Relaxed structures: Sn3SiGe4

One point defect at a time was put into Sn3SiGe4: Ge-on-Si antisite; Ge vacancy (site 2 of 4); Ge vacancy (site 3 of 4). The perfect cell has 32 atoms. Its lattice was held, and the atoms relaxed.

Sn3SiGe4 (P3m1), relaxed in PBEsol (GPAW):
{"group": "P3m1", "cell": {"a": 4.219, "c": 13.847}, "sites": [["Ge", "1a", 0, 0, 0.0962], ["Ge", "1a", 0, 0, 0.4089], ["Ge", "1b", "1/3", "2/3", 0.8372], ["Ge", "1c", "2/3", "1/3", 0.1491], ["Si", "1b", "1/3", "2/3", 0.6625], ["Sn", "1a", 0, 0, 0.5989], ["Sn", "1a", 0, 0, 0.9055], ["Sn", "1c", "2/3", "1/3", 0.3416]]}

A neutral Ge-on-Si antisite in Sn3SiGe4 (P3m1), 32-atom cell, relaxed in PBEsol (GPAW):
{"group": "P3m1", "cell": {"a": 8.437, "c": 13.847}, "sites": [["Ge", "1a", 0, 0, 0.1602], ["Ge", "1a", 0, 0, 0.3379], ["Ge", "1b", "1/3", "2/3", 0.5913], ["Ge", "1b", "1/3", "2/3", 0.9034], ["Ge", "1c", "2/3", "1/3", 0.851], ["Ge", "3d", 0, 0.5, 0.1627], ["Ge", "3d", 0.1665, 0.3329, 0.8509], ["Ge", "3d", 0.3333, 0.1666, 0.9034], ["Ge", "3d", 0.334, 0.167, 0.5916], ["Si", "3d", 0.0002, 0.5001, 0.3373], ["Sn", "1b", "1/3", "2/3", 0.0942], ["Sn", "1b", "1/3", "2/3", 0.4014], ["Sn", "1c", "2/3", "1/3", 0.6593], ["Sn", "3d", 0.1666, 0.3332, 0.6585], ["Sn", "3d", 0.3339, 0.167, 0.0939], ["Sn", "3d", 0.3373, 0.1686, 0.4022]]}

A neutral Ge vacancy (site 2 of 4) in Sn3SiGe4 (P3m1), 32-atom cell, relaxed in PBEsol (GPAW):
{"group": "P3m1", "cell": {"a": 8.437, "c": 13.847}, "sites": [["Ge", "1a", 0, 0, 0.5965], ["Ge", "1b", "1/3", "2/3", 0.8584], ["Ge", "1c", "2/3", "1/3", 0.162], ["Ge", "3d", 0.145, 0.29, 0.1545], ["Ge", "3d", 0.3319, 0.166, 0.8665], ["Ge", "3d", 0.5006, 0.0012, 0.5954], ["Ge", "3d", 0.5014, 0.0028, 0.9121], ["Si", "1c", "2/3", "1/3", 0.3375], ["Si", "3d", 0.1648, 0.3297, 0.3321], ["Sn", "1a", 0, 0, 0.4057], ["Sn", "1a", 0, 0, 0.9657], ["Sn", "1b", "1/3", "2/3", 0.665], ["Sn", "3d", 0.0002, 0.5001, 0.4013], ["Sn", "3d", 0.009, 0.5045, 0.1031], ["Sn", "3d", 0.3305, 0.1653, 0.67]]}

A neutral Ge vacancy (site 3 of 4) in Sn3SiGe4 (P3m1), 32-atom cell, relaxed in PBEsol (GPAW):
{"group": "P3m1", "cell": {"a": 8.437, "c": 13.847}, "sites": [["Ge", "1a", 0, 0, 0.5885], ["Ge", "1a", 0, 0, 0.8951], ["Ge", "1c", "2/3", "1/3", 0.1626], ["Ge", "3d", 0.0642, 0.5321, 0.5999], ["Ge", "3d", 0.1671, 0.3342, 0.1575], ["Ge", "3d", 0.3326, 0.1663, 0.8372], ["Ge", "3d", 0.5056, 0.0113, 0.8916], ["Si", "1c", "2/3", "1/3", 0.3407], ["Si", "3d", 0.1677, 0.3354, 0.3328], ["Sn", "1a", 0, 0, 0.0872], ["Sn", "1a", 0, 0, 0.397], ["Sn", "1b", "1/3", "2/3", 0.8184], ["Sn", "3d", 0.0003, 0.5002, 0.0855], ["Sn", "3d", 0.0053, 0.5026, 0.406], ["Sn", "3d", 0.3465, 0.1732, 0.643]]}
